Relaxed structures: Ba3ZrTi2O9

Hydrostatic pressure was applied to Ba3ZrTi2O9. The atoms and the lattice relaxed at each pressure.

Ba3ZrTi2O9 (P4mm), at 20 GPa, relaxed in PBEsol (VASP):
{"group": "P4mm", "cell": {"a": 3.933, "c": 11.711}, "sites": [["Ba", "1b", 0.5, 0.5, 0.1908], ["Ba", "1b", 0.5, 0.5, 0.5159], ["Ba", "1b", 0.5, 0.5, 0.8656], ["O", "1a", 0, 0, 0.1906], ["O", "1a", 0, 0, 0.5144], ["O", "1a", 0, 0, 0.8669], ["O", "2c", 0, 0.5, 0.0276], ["O", "2c", 0, 0.5, 0.3537], ["O", "2c", 0, 0.5, 0.6903], ["Ti", "1a", 0, 0, 0.0281], ["Ti", "1a", 0, 0, 0.3536], ["Zr", "1a", 0, 0, 0.6909]]}

Ba3ZrTi2O9 (started in P4mm), at 20 GPa, relaxed in r2SCAN (VASP):
{"group": "P4/mmm", "cell": {"a": 3.956, "c": 11.784}, "sites": [["Ba", "1c", 0.5, 0.5, 0], ["Ba", "2h", 0.5, 0.5, 0.3253], ["O", "1a", 0, 0, 0], ["O", "2e", 0, 0.5, 0.5], ["O", "2g", 0, 0, 0.3238], ["O", "4i", 0, 0.5, 0.1631], ["Ti", "2g", 0, 0, 0.1628], ["Zr", "1b", 0, 0, 0.5]]}
